Relaxed structures: Mg3CdHf4Pt6

In Mg3CdHf4Pt6, every Pt atom was replaced by Co, Ni, Pd or Au. Each began in the structure of Mg3CdHf4Pt6, and the atoms and the lattice relaxed within its symmetry.

Mg3CdHf4Pt6 (Pm), relaxed in PBEsol (VASP):
{"group": "Pm", "cell": {"a": 7.738, "b": 4.507, "c": 7.823, "beta": 109.8}, "sites": [["Cd", "1a", 0.0049, 0, 0.0018], ["Hf", "1a", 0.2457, 0, 0.7486], ["Hf", "1a", 0.7288, 0, 0.2428], ["Hf", "1b", 0.2434, 0.5, 0.2466], ["Hf", "1b", 0.7334, 0.5, 0.7456], ["Mg", "1a", 0.4806, 0, 0.4945], ["Mg", "1b", 0.4817, 0.5, 0.9932], ["Mg", "1b", 0.9994, 0.5, 0.4994], ["Pt", "1a", 0.1123, 0, 0.3766], ["Pt", "1a", 0.6121, 0, 0.8698], ["Pt", "1a", 0.8608, 0, 0.6149], ["Pt", "1b", 0.1166, 0.5, 0.8645], ["Pt", "1b", 0.6129, 0.5, 0.3726], ["Pt", "1b", 0.8589, 0.5, 0.1263]]}

Mg3CdHf4Pt6 (Pm), relaxed in rVV10 (our DFT code):
{"group": "Pm", "cell": {"a": 7.909, "b": 4.592, "c": 7.975, "beta": 109.78}, "sites": [["Cd", "1a", 0.0039, 0, 0.0013], ["Hf", "1a", 0.2454, 0, 0.7478], ["Hf", "1a", 0.7305, 0, 0.2434], ["Hf", "1b", 0.2423, 0.5, 0.2466], ["Hf", "1b", 0.7362, 0.5, 0.7467], ["Mg", "1a", 0.4818, 0, 0.4949], ["Mg", "1b", 0.4832, 0.5, 0.9938], ["Mg", "1b", 0.9961, 0.5, 0.4983], ["Pt", "1a", 0.1166, 0, 0.3787], ["Pt", "1a", 0.6081, 0, 0.8683], ["Pt", "1a", 0.8602, 0, 0.6141], ["Pt", "1b", 0.1217, 0.5, 0.8649], ["Pt", "1b", 0.6076, 0.5, 0.3713], ["Pt", "1b", 0.8581, 0.5, 0.1269]]}

Mg3CdHf4Co6 (Pm), relaxed in PBEsol (VASP):
{"group": "Pm", "cell": {"a": 7.299, "b": 4.304, "c": 7.457, "beta": 109.96}, "sites": [["Cd", "1a", 0.0075, 0, 0.0027], ["Co", "1a", 0.1009, 0, 0.3708], ["Co", "1a", 0.6258, 0, 0.8752], ["Co", "1a", 0.8654, 0, 0.6198], ["Co", "1b", 0.1024, 0.5, 0.8625], ["Co", "1b", 0.6263, 0.5, 0.3759], ["Co", "1b", 0.8618, 0.5, 0.1236], ["Hf", "1a", 0.2449, 0, 0.7468], ["Hf", "1a", 0.7254, 0, 0.2427], ["Hf", "1b", 0.2428, 0.5, 0.2484], ["Hf", "1b", 0.727, 0.5, 0.742], ["Mg", "1a", 0.481, 0, 0.4942], ["Mg", "1b", 0.0001, 0.5, 0.4998], ["Mg", "1b", 0.4803, 0.5, 0.9928]]}

Mg3CdHf4Co6 (Pm), relaxed in rVV10 (our DFT code):
{"group": "Pm", "cell": {"a": 7.429, "b": 4.381, "c": 7.593, "beta": 109.97}, "sites": [["Cd", "1a", 0.0082, 0, 0.0028], ["Co", "1a", 0.1032, 0, 0.3725], ["Co", "1a", 0.6237, 0, 0.8744], ["Co", "1a", 0.8645, 0, 0.6187], ["Co", "1b", 0.1051, 0.5, 0.862], ["Co", "1b", 0.624, 0.5, 0.3754], ["Co", "1b", 0.8606, 0.5, 0.1242], ["Hf", "1a", 0.2463, 0, 0.7455], ["Hf", "1a", 0.7244, 0, 0.2424], ["Hf", "1b", 0.2444, 0.5, 0.2509], ["Hf", "1b", 0.7265, 0.5, 0.7419], ["Mg", "1a", 0.4824, 0, 0.4944], ["Mg", "1b", 0.4807, 0.5, 0.9933], ["Mg", "1b", 0.9976, 0.5, 0.499]]}

Mg3CdHf4Ni6 (Pm), relaxed in PBEsol (VASP):
{"group": "Pm", "cell": {"a": 7.395, "b": 4.32, "c": 7.504, "beta": 109.88}, "sites": [["Cd", "1a", 0.0002, 0, 0.0003], ["Hf", "1a", 0.2433, 0, 0.7491], ["Hf", "1a", 0.7298, 0, 0.2436], ["Hf", "1b", 0.2423, 0.5, 0.2451], ["Hf", "1b", 0.7317, 0.5, 0.7443], ["Mg", "1a", 0.4822, 0, 0.4954], ["Mg", "1b", 0.4832, 0.5, 0.9934], ["Mg", "1b", 0.9984, 0.5, 0.4989], ["Ni", "1a", 0.1041, 0, 0.3721], ["Ni", "1a", 0.6195, 0, 0.8735], ["Ni", "1a", 0.8644, 0, 0.6171], ["Ni", "1b", 0.1073, 0.5, 0.8633], ["Ni", "1b", 0.6229, 0.5, 0.375], ["Ni", "1b", 0.8623, 0.5, 0.1261]]}

Mg3CdHf4Ni6 (Pm), relaxed in rVV10 (our DFT code):
{"group": "Pm", "cell": {"a": 7.521, "b": 4.397, "c": 7.641, "beta": 109.91}, "sites": [["Cd", "1a", 0.0009, 0, 0.0004], ["Hf", "1a", 0.2439, 0, 0.7475], ["Hf", "1a", 0.7293, 0, 0.2434], ["Hf", "1b", 0.2431, 0.5, 0.2472], ["Hf", "1b", 0.7322, 0.5, 0.7446], ["Mg", "1a", 0.4838, 0, 0.4956], ["Mg", "1b", 0.4837, 0.5, 0.9939], ["Mg", "1b", 0.9955, 0.5, 0.498], ["Ni", "1a", 0.1067, 0, 0.3741], ["Ni", "1a", 0.617, 0, 0.8723], ["Ni", "1a", 0.8638, 0, 0.6161], ["Ni", "1b", 0.1107, 0.5, 0.8629], ["Ni", "1b", 0.6199, 0.5, 0.3744], ["Ni", "1b", 0.8613, 0.5, 0.1266]]}

Mg3CdHf4Pd6 (Pm), relaxed in PBEsol (VASP):
{"group": "Pm", "cell": {"a": 7.715, "b": 4.513, "c": 7.842, "beta": 109.99}, "sites": [["Cd", "1a", 0.0055, 0, 0.0022], ["Hf", "1a", 0.2445, 0, 0.7496], ["Hf", "1a", 0.7284, 0, 0.2428], ["Hf", "1b", 0.2421, 0.5, 0.2443], ["Hf", "1b", 0.7324, 0.5, 0.7455], ["Mg", "1a", 0.4801, 0, 0.4946], ["Mg", "1b", 0.0004, 0.5, 0.4993], ["Mg", "1b", 0.4817, 0.5, 0.9931], ["Pd", "1a", 0.1081, 0, 0.3749], ["Pd", "1a", 0.6166, 0, 0.872], ["Pd", "1a", 0.8619, 0, 0.6162], ["Pd", "1b", 0.112, 0.5, 0.863], ["Pd", "1b", 0.6177, 0.5, 0.374], ["Pd", "1b", 0.8601, 0.5, 0.1258]]}

Mg3CdHf4Pd6 (Pm), relaxed in rVV10 (our DFT code):
{"group": "Pm", "cell": {"a": 7.88, "b": 4.597, "c": 7.999, "beta": 110.03}, "sites": [["Cd", "1a", 0.0051, 0, 0.0019], ["Hf", "1a", 0.2445, 0, 0.7483], ["Hf", "1a", 0.7293, 0, 0.2432], ["Hf", "1b", 0.2414, 0.5, 0.2448], ["Hf", "1b", 0.7345, 0.5, 0.7466], ["Mg", "1a", 0.4816, 0, 0.4949], ["Mg", "1b", 0.4829, 0.5, 0.994], ["Mg", "1b", 0.9968, 0.5, 0.498], ["Pd", "1a", 0.1121, 0, 0.3771], ["Pd", "1a", 0.6131, 0, 0.8707], ["Pd", "1a", 0.8613, 0, 0.6154], ["Pd", "1b", 0.1168, 0.5, 0.8628], ["Pd", "1b", 0.6131, 0.5, 0.3731], ["Pd", "1b", 0.8591, 0.5, 0.1264]]}

Mg3CdHf4Au6 (Pm), relaxed in PBEsol (VASP):
{"group": "Pm", "cell": {"a": 7.95, "b": 4.584, "c": 8.009, "beta": 109.31}, "sites": [["Au", "1a", 0.1346, 0, 0.398], ["Au", "1a", 0.3885, 0, 0.1399], ["Au", "1a", 0.6181, 0, 0.8711], ["Au", "1b", 0.1295, 0.5, 0.87], ["Au", "1b", 0.6304, 0.5, 0.3972], ["Au", "1b", 0.8707, 0.5, 0.1404], ["Cd", "1a", 0.0002, 0, 0.0015], ["Hf", "1a", 0.2494, 0, 0.7567], ["Hf", "1a", 0.7595, 0, 0.2734], ["Hf", "1b", 0.2534, 0.5, 0.2656], ["Hf", "1b", 0.7568, 0.5, 0.7595], ["Mg", "1a", 0.5043, 0, 0.5168], ["Mg", "1b", 0.0062, 0.5, 0.5149], ["Mg", "1b", 0.5011, 0.5, 0.0033]]}

Mg3CdHf4Au6 (Pm), relaxed in rVV10 (our DFT code):
{"group": "Pm", "cell": {"a": 8.106, "b": 4.675, "c": 8.206, "beta": 109.23}, "sites": [["Au", "1a", 0.1363, 0, 0.4029], ["Au", "1a", 0.3888, 0, 0.1389], ["Au", "1a", 0.6151, 0, 0.8643], ["Au", "1b", 0.1288, 0.5, 0.8646], ["Au", "1b", 0.6326, 0.5, 0.4045], ["Au", "1b", 0.8702, 0.5, 0.1413], ["Cd", "1a", 0.9999, 0, 0.0012], ["Hf", "1a", 0.2502, 0, 0.7575], ["Hf", "1a", 0.7592, 0, 0.2733], ["Hf", "1b", 0.2534, 0.5, 0.265], ["Hf", "1b", 0.7571, 0.5, 0.7621], ["Mg", "1a", 0.5036, 0, 0.5141], ["Mg", "1b", 0.0054, 0.5, 0.5133], ["Mg", "1b", 0.5021, 0.5, 0.0054]]}

Mg3CdHf4Ni6 (Pm), held on the lattice of Mg3CdHf4Pt6, relaxed in r2SCAN (our DFT code):
{"group": "Pm", "cell": {"a": 7.795, "b": 4.533, "c": 7.865, "beta": 109.74}, "sites": [["Cd", "1a", 0.9916, 0, 0.9974], ["Hf", "1a", 0.2338, 0, 0.7469], ["Hf", "1a", 0.7408, 0, 0.2475], ["Hf", "1b", 0.2312, 0.5, 0.2408], ["Hf", "1b", 0.7416, 0.5, 0.7471], ["Mg", "1a", 0.4871, 0, 0.4966], ["Mg", "1b", 0.4884, 0.5, 0.9953], ["Mg", "1b", 0.9911, 0.5, 0.4968], ["Ni", "1a", 0.1044, 0, 0.3707], ["Ni", "1a", 0.6192, 0, 0.8731], ["Ni", "1a", 0.8662, 0, 0.6181], ["Ni", "1b", 0.1072, 0.5, 0.8654], ["Ni", "1b", 0.6243, 0.5, 0.3752], ["Ni", "1b", 0.8647, 0.5, 0.1263]]}

Mg3CdHf4Ni6 (Pm), held on the lattice of Mg3CdHf4Pt6, relaxed in PBEsol (VASP):
{"group": "Pm", "cell": {"a": 7.737, "b": 4.508, "c": 7.821, "beta": 109.78}, "sites": [["Cd", "1a", 0.993, 0, 0.998], ["Hf", "1a", 0.2332, 0, 0.7484], ["Hf", "1a", 0.7411, 0, 0.2472], ["Hf", "1b", 0.2305, 0.5, 0.2389], ["Hf", "1b", 0.7426, 0.5, 0.7477], ["Mg", "1a", 0.4851, 0, 0.4964], ["Mg", "1b", 0.4872, 0.5, 0.9943], ["Mg", "1b", 0.9938, 0.5, 0.4975], ["Ni", "1a", 0.1044, 0, 0.3709], ["Ni", "1a", 0.6189, 0, 0.8731], ["Ni", "1a", 0.8658, 0, 0.6179], ["Ni", "1b", 0.1077, 0.5, 0.8656], ["Ni", "1b", 0.6243, 0.5, 0.375], ["Ni", "1b", 0.8641, 0.5, 0.1261]]}

Mg3CdHf4Ni6 (Pm), held on the lattice of Mg3CdHf4Pt6, relaxed in rVV10 (our DFT code):
{"group": "Pm", "cell": {"a": 7.909, "b": 4.593, "c": 7.97, "beta": 109.74}, "sites": [["Cd", "1a", 0.9934, 0, 0.9978], ["Hf", "1a", 0.2338, 0, 0.7455], ["Hf", "1a", 0.7423, 0, 0.2475], ["Hf", "1b", 0.2311, 0.5, 0.2422], ["Hf", "1b", 0.7444, 0.5, 0.7485], ["Mg", "1a", 0.4874, 0, 0.4965], ["Mg", "1b", 0.4876, 0.5, 0.9952], ["Mg", "1b", 0.9896, 0.5, 0.4964], ["Ni", "1a", 0.1087, 0, 0.3743], ["Ni", "1a", 0.6146, 0, 0.8712], ["Ni", "1a", 0.8648, 0, 0.6163], ["Ni", "1b", 0.1127, 0.5, 0.865], ["Ni", "1b", 0.6192, 0.5, 0.3739], ["Ni", "1b", 0.8623, 0.5, 0.1268]]}
